Relaxed structures: HgZnTe2

The Zn and Hg atoms of HgZnTe2 were arranged in different patterns on the sites that they share. All patterns used one cell of 12 atoms with 6 of these sites, and the atoms and the lattice relaxed.

HgZnTe2 (P3m1), P3m1 order with 33% unlike pairs, relaxed in PBE (VASP):
{"group": "P3m1", "cell": {"a": 4.537, "c": 22.309}, "sites": [["Hg", "1a", 0, 0, 0.2484], ["Hg", "1a", 0, 0, 0.7586], ["Hg", "1c", "2/3", "1/3", 0.5814], ["Te", "1a", 0, 0, 0.3764], ["Te", "1a", 0, 0, 0.8865], ["Te", "1b", "1/3", "2/3", 0.0433], ["Te", "1b", "1/3", "2/3", 0.5323], ["Te", "1c", "2/3", "1/3", 0.1994], ["Te", "1c", "2/3", "1/3", 0.7089], ["Zn", "1b", "1/3", "2/3", 0.4122], ["Zn", "1b", "1/3", "2/3", 0.9231], ["Zn", "1c", "2/3", "1/3", 0.0796]]}

HgZnTe2 (R3m), relaxed in PBE (VASP):
{"group": "R3m", "cell": {"a": 4.538, "c": 22.284}, "sites": [["Hg", "3a", 0, 0, 0.7582], ["Te", "3a", 0, 0, 0.3755], ["Te", "3a", 0, 0, 0.8863], ["Zn", "3a", 0, 0, 0.2555]]}

HgZnTe2 (P3m1), P3m1 order with 17% unlike pairs, relaxed in PBE (VASP):
{"group": "P3m1", "cell": {"a": 4.535, "c": 22.332}, "sites": [["Hg", "1a", 0, 0, 0.2477], ["Hg", "1b", "1/3", "2/3", 0.4245], ["Hg", "1c", "2/3", "1/3", 0.6017], ["Te", "1a", 0, 0, 0.3752], ["Te", "1a", 0, 0, 0.8861], ["Te", "1b", "1/3", "2/3", 0.0429], ["Te", "1b", "1/3", "2/3", 0.552], ["Te", "1c", "2/3", "1/3", 0.1989], ["Te", "1c", "2/3", "1/3", 0.7296], ["Zn", "1a", 0, 0, 0.7661], ["Zn", "1b", "1/3", "2/3", 0.9229], ["Zn", "1c", "2/3", "1/3", 0.0791]]}
